Relaxed structures: HfVS2Se2

In a sheet of HfVS2Se2, one V atom in 6 was replaced by Cr, In or Bi. All runs used one cell of 36 atoms, in which the atoms and the in-plane lattice relaxed.

A sheet of HfVS2Se2, spin-polarized, relaxed in r2SCAN:
36
Lattice="6.1457 -10.6026 0 6.1457 10.6026 0 0 0 16.1726" pbc="T T F"
Se 5.222 -8.835 6.528
Se 5.222 -5.301 6.528
Se 5.222 -1.767 6.528
Se 5.222 1.767 6.528
Se 5.222 5.301 6.528
Se 5.222 8.835 6.528
S 8.126 -7.068 6.668
S 8.126 -3.534 6.668
S 1.98 0 6.668
S 8.126 0 6.668
S 8.126 3.534 6.668
S 8.126 7.068 6.668
V 6.146 -7.068 8.086
Hf 3.073 -5.301 8.086
V 6.146 -3.534 8.086
Hf 3.073 -1.767 8.086
Hf 9.219 -1.767 8.086
V 0 0 8.086
V 6.146 0 8.086
Hf 3.073 1.767 8.086
Hf 9.219 1.767 8.086
V 6.146 3.534 8.086
Hf 3.073 5.301 8.086
V 6.146 7.068 8.086
S 4.166 -7.068 9.504
S 4.166 -3.534 9.504
S 4.166 0 9.504
S 10.311 0 9.504
S 4.166 3.534 9.504
S 4.166 7.068 9.504
Se 7.07 -8.835 9.645
Se 7.07 -5.301 9.645
Se 7.07 -1.767 9.645
Se 7.07 1.767 9.645
Se 7.07 5.301 9.645
Se 7.07 8.835 9.645

A sheet of HfVS2Se2, spin-polarized, relaxed in HSE06:
36
Lattice="6.1977 -10.5481 0 6.1977 10.5481 0 0 0 16.1726" pbc="T T F"
Se 5.266 -8.79 6.527
Se 5.266 -5.274 6.527
Se 5.266 -1.758 6.527
Se 5.266 1.758 6.527
Se 5.266 5.274 6.527
Se 5.266 8.79 6.527
S 8.171 -7.032 6.682
S 8.171 -3.516 6.682
S 1.973 0 6.682
S 8.171 0 6.682
S 8.171 3.516 6.682
S 8.171 7.032 6.682
V 6.198 -7.032 8.086
Hf 3.099 -5.274 8.086
V 6.198 -3.516 8.086
Hf 3.099 -1.758 8.086
Hf 9.297 -1.758 8.086
V 0 0 8.086
V 6.198 0 8.086
Hf 3.099 1.758 8.086
Hf 9.297 1.758 8.086
V 6.198 3.516 8.086
Hf 3.099 5.274 8.086
V 6.198 7.032 8.086
S 4.225 -7.032 9.491
S 4.225 -3.516 9.491
S 4.225 0 9.491
S 10.422 0 9.491
S 4.225 3.516 9.491
S 4.225 7.032 9.491
Se 7.129 -8.79 9.646
Se 7.129 -5.274 9.646
Se 7.129 -1.758 9.646
Se 7.129 1.758 9.646
Se 7.129 5.274 9.646
Se 7.129 8.79 9.646

Cr substituting for V in a sheet of HfVS2Se2, 1 in 6, spin-polarized, relaxed in r2SCAN:
36
Lattice="6.1245 -10.6371 0 6.1245 10.6371 0 0 0 16.1726" pbc="T T F"
Se 5.226 -8.823 6.539
Se 5.201 -5.282 6.521
Se 5.195 -1.762 6.52
Se 5.195 1.762 6.52
Se 5.201 5.282 6.521
Se 5.226 8.823 6.539
S 1.96 0 6.65
S 8.089 -7.066 6.662
S 8.089 -3.524 6.688
S 8.103 0 6.688
S 8.089 3.524 6.688
S 8.089 7.066 6.662
V 6.125 -6.953 8.086
Hf 3.062 -5.319 8.086
V 6.125 -3.405 8.086
Hf 2.984 -1.766 8.1
Hf 9.265 -1.766 8.072
Cr 0 0 8.086
V 6.125 0 8.086
Hf 2.984 1.766 8.1
Hf 9.265 1.766 8.072
V 6.125 3.405 8.086
Hf 3.062 5.319 8.086
V 6.125 6.953 8.086
S 4.16 -7.066 9.51
S 4.16 -3.524 9.484
S 4.146 0 9.485
S 10.289 0 9.523
S 4.16 3.524 9.484
S 4.16 7.066 9.51
Se 7.023 -8.823 9.634
Se 7.023 8.823 9.634
Se 7.048 -5.282 9.652
Se 7.054 -1.762 9.653
Se 7.054 1.762 9.653
Se 7.048 5.282 9.652

Cr substituting for V in a sheet of HfVS2Se2, 1 in 6, spin-polarized, relaxed in PBEsol:
36
Lattice="5.9746 -10.3712 0 5.9746 10.3712 0 0 0 16.1726" pbc="T T F"
Se 5.124 -8.584 6.541
Se 5.063 -5.099 6.474
Se 5.061 -1.688 6.481
Se 5.061 1.688 6.481
Se 5.063 5.099 6.474
Se 5.124 8.584 6.541
S 7.85 -6.852 6.628
S 1.871 0 6.593
S 7.85 6.852 6.628
S 7.86 -3.406 6.691
S 7.891 0 6.706
S 7.86 3.406 6.691
V 5.975 -6.622 8.086
Hf 2.987 -5.186 8.086
V 5.975 -3.211 8.086
Hf 2.859 -1.724 8.077
Hf 9.09 -1.724 8.095
Cr 0 0 8.086
V 5.975 0 8.086
Hf 2.859 1.724 8.077
Hf 9.09 1.724 8.095
V 5.975 3.211 8.086
Hf 2.987 5.186 8.086
V 5.975 6.622 8.086
S 4.099 -6.852 9.545
S 4.09 -3.406 9.482
S 4.059 0 9.467
S 4.09 3.406 9.482
S 4.099 6.852 9.545
Se 6.825 -8.584 9.632
S 10.079 0 9.58
Se 6.825 8.584 9.632
Se 6.886 -5.099 9.698
Se 6.888 -1.688 9.692
Se 6.888 1.688 9.692
Se 6.886 5.099 9.698

Cr substituting for V in a sheet of HfVS2Se2, 1 in 6, spin-polarized, relaxed in HSE06:
36
Lattice="6.1289 -10.7162 0 6.1289 10.7162 0 0 0 16.1726" pbc="T T F"
Se 5.166 -8.911 6.538
Se 5.203 -5.393 6.536
Se 5.248 -1.805 6.532
Se 5.248 1.805 6.532
Se 5.203 5.393 6.536
Se 5.166 8.911 6.538
S 1.951 0 6.624
S 8.081 -7.126 6.66
S 8.065 -3.555 6.726
S 8.073 0 6.744
S 8.065 3.555 6.726
S 8.081 7.126 6.66
Hf 3.04 -1.776 7.999
Hf 3.04 1.776 7.999
V 6.129 -7.184 8.086
Hf 3.064 -5.358 8.086
V 6.129 -3.596 8.086
Cr 0 0 8.086
V 6.129 0 8.086
V 6.129 3.596 8.086
Hf 3.064 5.358 8.086
V 6.129 7.184 8.086
Hf 9.218 -1.776 8.173
Hf 9.218 1.776 8.173
S 4.193 -3.555 9.446
S 4.185 0 9.428
S 4.193 3.555 9.446
S 4.177 -7.126 9.513
S 10.307 0 9.549
S 4.177 7.126 9.513
Se 7.092 -8.911 9.634
Se 7.055 -5.393 9.636
Se 7.009 -1.805 9.64
Se 7.009 1.805 9.64
Se 7.055 5.393 9.636
Se 7.092 8.911 9.634

In substituting for V in a sheet of HfVS2Se2, 1 in 6, spin-polarized, relaxed in r2SCAN:
36
Lattice="6.207 -10.7187 0 6.207 10.7187 0 0 0 16.1726" pbc="T T F"
Se 5.224 -8.756 6.512
Se 5.254 -5.293 6.509
Se 5.3 -1.78 6.516
S 2.248 0 6.547
Se 5.3 1.78 6.516
Se 5.254 5.293 6.509
Se 5.224 8.756 6.512
S 8.183 -7.094 6.689
S 8.159 -3.561 6.723
S 8.225 0 6.697
S 8.159 3.561 6.723
S 8.183 7.094 6.689
V 6.207 -6.865 8.086
Hf 3.104 -5.359 8.086
V 6.207 -3.351 8.086
Hf 3.038 -1.78 8.107
Hf 9.376 -1.78 8.066
In 0 0 8.086
V 6.207 0 8.086
Hf 3.038 1.78 8.107
Hf 9.376 1.78 8.066
V 6.207 3.351 8.086
Hf 3.104 5.359 8.086
V 6.207 6.865 8.086
S 4.255 -3.561 9.45
S 4.255 3.561 9.45
S 4.231 -7.094 9.483
S 4.189 0 9.476
S 4.231 7.094 9.483
S 10.166 0 9.625
Se 7.191 -8.756 9.661
Se 7.16 -5.293 9.664
Se 7.114 -1.78 9.657
Se 7.114 1.78 9.657
Se 7.16 5.293 9.664
Se 7.191 8.756 9.661

In substituting for V in a sheet of HfVS2Se2, 1 in 6, spin-polarized, relaxed in PBEsol:
36
Lattice="6.0628 -10.4517 0 6.0628 10.4517 0 0 0 16.1726" pbc="T T F"
Se 5.083 -8.5 6.516
Se 5.127 -5.11 6.479
Se 5.19 -1.704 6.467
S 2.192 0 6.455
Se 5.19 1.704 6.467
Se 5.127 5.11 6.479
Se 5.083 8.5 6.516
S 7.955 -6.885 6.636
S 7.955 6.885 6.636
S 7.958 -3.439 6.721
S 8.004 0 6.744
S 7.958 3.439 6.721
Hf 2.952 -1.752 8.031
Hf 2.952 1.752 8.031
V 6.063 -6.61 8.086
Hf 3.031 -5.226 8.086
V 6.063 -3.212 8.086
Hf 9.174 -1.752 8.142
In 0 0 8.086
V 6.063 0 8.086
Hf 9.174 1.752 8.142
V 6.063 3.212 8.086
Hf 3.031 5.226 8.086
V 6.063 6.61 8.086
S 4.122 0 9.429
S 4.171 -6.885 9.536
S 4.168 -3.439 9.452
S 4.168 3.439 9.452
S 4.171 6.885 9.536
Se 7.043 -8.5 9.656
Se 6.998 -5.11 9.693
Se 6.936 -1.704 9.705
S 9.934 0 9.717
Se 6.936 1.704 9.705
Se 6.998 5.11 9.693
Se 7.043 8.5 9.656

In substituting for V in a sheet of HfVS2Se2, 1 in 6, spin-polarized, relaxed in HSE06:
36
Lattice="6.1735 -10.8164 0 6.1735 10.8164 0 0 0 16.1726" pbc="T T F"
Se 5.125 -8.857 6.524
Se 5.228 -5.419 6.521
Se 5.321 -1.829 6.534
S 2.178 0 6.513
Se 5.321 1.829 6.534
Se 5.228 5.419 6.521
Se 5.125 8.857 6.524
S 8.14 -7.165 6.664
S 8.109 -3.598 6.744
S 8.109 3.598 6.744
S 8.14 7.165 6.664
S 8.136 0 6.772
Hf 3.086 -1.806 7.974
Hf 3.086 1.806 7.974
V 6.173 -7.125 8.086
Hf 3.087 -5.408 8.086
V 6.173 -3.605 8.086
In 0 0 8.086
V 6.173 0 8.086
V 6.173 3.605 8.086
Hf 3.087 5.408 8.086
V 6.173 7.125 8.086
Hf 9.261 -1.806 8.199
Hf 9.261 1.806 8.199
S 4.238 -3.598 9.429
S 4.211 0 9.401
S 4.238 3.598 9.429
S 4.207 -7.165 9.509
S 4.207 7.165 9.509
Se 7.222 -8.857 9.649
Se 7.026 -1.829 9.639
Se 7.026 1.829 9.639
Se 7.222 8.857 9.649
Se 7.119 -5.419 9.651
S 10.169 0 9.66
Se 7.119 5.419 9.651

Bi substituting for V in a sheet of HfVS2Se2, 1 in 6, spin-polarized, relaxed in r2SCAN:
36
Lattice="6.2305 -10.8316 0 6.2305 10.8316 0 0 0 16.1726" pbc="T T F"
Se 5.149 -8.741 6.494
Se 5.277 -5.346 6.525
Se 5.387 -1.82 6.55
S 2.282 0 6.546
Se 5.387 1.82 6.55
Se 5.277 5.346 6.525
Se 5.149 8.741 6.494
S 8.236 -7.199 6.681
S 8.216 -3.642 6.708
S 8.268 0 6.722
S 8.216 3.642 6.708
S 8.236 7.199 6.681
Hf 3.21 -1.832 8.007
Hf 3.21 1.832 8.007
V 6.23 -7.201 8.086
Hf 3.115 -5.416 8.086
V 6.23 -3.721 8.086
Bi 0 0 8.086
V 6.23 0 8.086
V 6.23 3.721 8.086
Hf 3.115 5.416 8.086
V 6.23 7.201 8.086
Hf 9.251 -1.832 8.166
Hf 9.251 1.832 8.166
S 4.225 -7.199 9.492
S 4.245 -3.642 9.465
S 4.193 0 9.451
S 4.245 3.642 9.465
S 4.225 7.199 9.492
Se 7.184 -5.346 9.648
Se 7.074 -1.82 9.623
S 10.179 0 9.626
Se 7.074 1.82 9.623
Se 7.184 5.346 9.648
Se 7.312 -8.741 9.679
Se 7.312 8.741 9.679

Bi substituting for V in a sheet of HfVS2Se2, 1 in 6, spin-polarized, relaxed in PBEsol:
36
Lattice="6.0911 -10.6131 0 6.0911 10.6131 0 0 0 16.1726" pbc="T T F"
Se 5.037 -8.535 6.521
Se 5.143 -5.219 6.471
Se 5.291 -1.781 6.534
S 2.233 0 6.487
Se 5.291 1.781 6.534
Se 5.143 5.219 6.471
Se 5.037 8.535 6.521
S 8.017 -7.023 6.648
S 8.017 7.023 6.648
S 8.017 -3.561 6.699
S 8.079 0 6.732
S 8.017 3.561 6.699
Hf 3.124 -1.801 7.976
Hf 3.124 1.801 7.976
V 6.091 -6.922 8.086
Hf 3.046 -5.307 8.086
V 6.091 -3.673 8.086
Bi 0 0 8.086
V 6.091 0 8.086
V 6.091 3.673 8.086
Hf 3.046 5.307 8.086
V 6.091 6.922 8.086
Hf 9.058 -1.801 8.196
Hf 9.058 1.801 8.196
S 4.103 0 9.44
S 4.166 -7.023 9.524
S 4.165 -3.561 9.473
S 4.165 3.561 9.473
S 4.166 7.023 9.524
Se 6.891 -1.781 9.639
Se 6.891 1.781 9.639
Se 7.145 -8.535 9.652
Se 7.039 -5.219 9.701
S 9.949 0 9.685
Se 7.039 5.219 9.701
Se 7.145 8.535 9.652

Bi substituting for V in a sheet of HfVS2Se2, 1 in 6, spin-polarized, relaxed in HSE06:
36
Lattice="6.2863 -10.7493 0 6.2863 10.7493 0 0 0 16.1726" pbc="T T F"
Se 5.205 -8.655 6.492
Se 5.327 -5.284 6.535
Se 5.409 -1.788 6.529
Se 5.409 1.788 6.529
Se 5.327 5.284 6.535
Se 5.205 8.655 6.492
S 2.292 0 6.559
S 8.285 -7.144 6.694
S 8.265 -3.603 6.716
S 8.308 0 6.725
S 8.265 3.603 6.716
S 8.285 7.144 6.694
Hf 3.207 -1.815 8.034
Hf 3.207 1.815 8.034
V 6.286 -7.106 8.086
Hf 3.143 -5.375 8.086
V 6.286 -3.591 8.086
Hf 9.366 -1.815 8.139
Bi 0 0 8.086
V 6.286 0 8.086
Hf 9.366 1.815 8.139
V 6.286 3.591 8.086
Hf 3.143 5.375 8.086
V 6.286 7.106 8.086
S 4.264 0 9.448
S 4.287 -7.144 9.479
S 4.308 -3.603 9.457
S 4.308 3.603 9.457
S 4.287 7.144 9.479
Se 7.245 -5.284 9.638
Se 7.164 -1.788 9.644
S 10.281 0 9.614
Se 7.164 1.788 9.644
Se 7.245 5.284 9.638
Se 7.368 -8.655 9.681
Se 7.368 8.655 9.681
